Relaxed structures: ScRuAl5

In ScRuAl5, every Al atom was replaced by Zn, In or Sn. Each began in the structure of ScRuAl5, and the atoms and the lattice relaxed within its symmetry.

ScRuAl5 (P4/mmm), relaxed in PBEsol (our DFT code):
{"group": "P4/mmm", "cell": {"a": 4.186, "c": 6.707}, "sites": [["Al", "1c", 0.5, 0.5, 0], ["Al", "4i", 0, 0.5, 0.2989], ["Ru", "1b", 0, 0, 0.5], ["Sc", "1a", 0, 0, 0]]}

ScRuAl5 (P4/mmm), relaxed in rMS-RPBEl (VASP):
{"group": "P4/mmm", "cell": {"a": 4.225, "c": 6.775}, "sites": [["Al", "1c", 0.5, 0.5, 0], ["Al", "4i", 0, 0.5, 0.3003], ["Ru", "1b", 0, 0, 0.5], ["Sc", "1a", 0, 0, 0]]}

ScRuAl5 (P4/mmm), relaxed in HSE06 (our DFT code):
{"group": "P4/mmm", "cell": {"a": 4.2, "c": 6.719}, "sites": [["Al", "1c", 0.5, 0.5, 0], ["Al", "4i", 0, 0.5, 0.3017], ["Ru", "1b", 0, 0, 0.5], ["Sc", "1a", 0, 0, 0]]}

ScRuAl5 (P4/mmm), relaxed in vdW-DF2 (SIESTA):
{"group": "P4/mmm", "cell": {"a": 4.312, "c": 6.86}, "sites": [["Al", "1c", 0.5, 0.5, 0], ["Al", "4i", 0, 0.5, 0.2967], ["Ru", "1b", 0, 0, 0.5], ["Sc", "1a", 0, 0, 0]]}

ScRuZn5 (P4/mmm), relaxed in PBEsol (our DFT code):
{"group": "P4/mmm", "cell": {"a": 4.328, "c": 6.092}, "sites": [["Ru", "1b", 0, 0, 0.5], ["Sc", "1a", 0, 0, 0], ["Zn", "1c", 0.5, 0.5, 0], ["Zn", "4i", 0, 0.5, 0.2897]]}

ScRuZn5 (P4/mmm), relaxed in rMS-RPBEl (VASP):
{"group": "P4/mmm", "cell": {"a": 4.408, "c": 6.091}, "sites": [["Ru", "1b", 0, 0, 0.5], ["Sc", "1a", 0, 0, 0], ["Zn", "1c", 0.5, 0.5, 0], ["Zn", "4i", 0, 0.5, 0.2917]]}

ScRuZn5 (P4/mmm), relaxed in HSE06 (our DFT code):
{"group": "P4/mmm", "cell": {"a": 4.392, "c": 6.208}, "sites": [["Ru", "1b", 0, 0, 0.5], ["Sc", "1a", 0, 0, 0], ["Zn", "1c", 0.5, 0.5, 0], ["Zn", "4i", 0, 0.5, 0.2934]]}

ScRuZn5 (P4/mmm), relaxed in vdW-DF2 (SIESTA):
{"group": "P4/mmm", "cell": {"a": 4.453, "c": 6.448}, "sites": [["Ru", "1b", 0, 0, 0.5], ["Sc", "1a", 0, 0, 0], ["Zn", "1c", 0.5, 0.5, 0], ["Zn", "4i", 0, 0.5, 0.2896]]}

ScRuIn5 (P4/mmm), relaxed in PBEsol (our DFT code):
{"group": "P4/mmm", "cell": {"a": 4.53, "c": 7.287}, "sites": [["In", "1c", 0.5, 0.5, 0], ["In", "4i", 0, 0.5, 0.2956], ["Ru", "1b", 0, 0, 0.5], ["Sc", "1a", 0, 0, 0]]}

ScRuIn5 (P4/mmm), relaxed in rMS-RPBEl (VASP):
{"group": "P4/mmm", "cell": {"a": 4.577, "c": 7.375}, "sites": [["In", "1c", 0.5, 0.5, 0], ["In", "4i", 0, 0.5, 0.2976], ["Ru", "1b", 0, 0, 0.5], ["Sc", "1a", 0, 0, 0]]}

ScRuIn5 (P4/mmm), relaxed in HSE06 (our DFT code):
{"group": "P4/mmm", "cell": {"a": 4.55, "c": 7.373}, "sites": [["In", "1c", 0.5, 0.5, 0], ["In", "4i", 0, 0.5, 0.2985], ["Ru", "1b", 0, 0, 0.5], ["Sc", "1a", 0, 0, 0]]}

ScRuIn5 (P4/mmm), relaxed in vdW-DF2 (SIESTA):
{"group": "P4/mmm", "cell": {"a": 4.805, "c": 7.647}, "sites": [["In", "1c", 0.5, 0.5, 0], ["In", "4i", 0, 0.5, 0.2955], ["Ru", "1b", 0, 0, 0.5], ["Sc", "1a", 0, 0, 0]]}

ScRuSn5 (P4/mmm), unstable to distortion according to a learned potential, relaxed in PBEsol (our DFT code):
{"group": "P4/mmm", "cell": {"a": 4.61, "c": 7.368}, "sites": [["Ru", "1b", 0, 0, 0.5], ["Sc", "1a", 0, 0, 0], ["Sn", "1c", 0.5, 0.5, 0], ["Sn", "4i", 0, 0.5, 0.2956]]}

ScRuSn5 (P4/mmm), unstable to distortion according to a learned potential, relaxed in rMS-RPBEl (VASP):
{"group": "P4/mmm", "cell": {"a": 4.632, "c": 7.464}, "sites": [["Ru", "1b", 0, 0, 0.5], ["Sc", "1a", 0, 0, 0], ["Sn", "1c", 0.5, 0.5, 0], ["Sn", "4i", 0, 0.5, 0.2973]]}

ScRuSn5 (P4/mmm), unstable to distortion according to a learned potential, relaxed in HSE06 (our DFT code):
{"group": "P4/mmm", "cell": {"a": 4.632, "c": 7.38}, "sites": [["Ru", "1b", 0, 0, 0.5], ["Sc", "1a", 0, 0, 0], ["Sn", "1c", 0.5, 0.5, 0], ["Sn", "4i", 0, 0.5, 0.297]]}

ScRuSn5 (P4/mmm), unstable to distortion according to a learned potential, relaxed in vdW-DF2 (SIESTA):
{"group": "P4/mmm", "cell": {"a": 4.932, "c": 7.722}, "sites": [["Ru", "1b", 0, 0, 0.5], ["Sc", "1a", 0, 0, 0], ["Sn", "1c", 0.5, 0.5, 0], ["Sn", "4i", 0, 0.5, 0.2942]]}

ScRuZn5 (P4/mmm), held on the lattice of ScRuAl5, relaxed in r2SCAN (our DFT code):
{"group": "P4/mmm", "cell": {"a": 4.204, "c": 6.709}, "sites": [["Ru", "1b", 0, 0, 0.5], ["Sc", "1a", 0, 0, 0], ["Zn", "1c", 0.5, 0.5, 0], ["Zn", "4i", 0, 0.5, 0.2937]]}

ScRuZn5 (P4/mmm), held on the lattice of ScRuAl5, relaxed in PBEsol (our DFT code):
{"group": "P4/mmm", "cell": {"a": 4.186, "c": 6.707}, "sites": [["Ru", "1b", 0, 0, 0.5], ["Sc", "1a", 0, 0, 0], ["Zn", "1c", 0.5, 0.5, 0], ["Zn", "4i", 0, 0.5, 0.2927]]}

ScRuZn5 (P4/mmm), held on the lattice of ScRuAl5, relaxed in rMS-RPBEl (VASP):
{"group": "P4/mmm", "cell": {"a": 4.225, "c": 6.775}, "sites": [["Ru", "1b", 0, 0, 0.5], ["Sc", "1a", 0, 0, 0], ["Zn", "1c", 0.5, 0.5, 0], ["Zn", "4i", 0, 0.5, 0.2967]]}

ScRuZn5 (P4/mmm), held on the lattice of ScRuAl5, relaxed in HSE06 (our DFT code):
{"group": "P4/mmm", "cell": {"a": 4.201, "c": 6.718}, "sites": [["Ru", "1b", 0, 0, 0.5], ["Sc", "1a", 0, 0, 0], ["Zn", "1c", 0.5, 0.5, 0], ["Zn", "4i", 0, 0.5, 0.2954]]}

ScRuZn5 (P4/mmm), held on the lattice of ScRuAl5, relaxed in vdW-DF2 (SIESTA):
{"group": "P4/mmm", "cell": {"a": 4.312, "c": 6.86}, "sites": [["Ru", "1b", 0, 0, 0.5], ["Sc", "1a", 0, 0, 0], ["Zn", "1c", 0.5, 0.5, 0], ["Zn", "4i", 0, 0.5, 0.291]]}
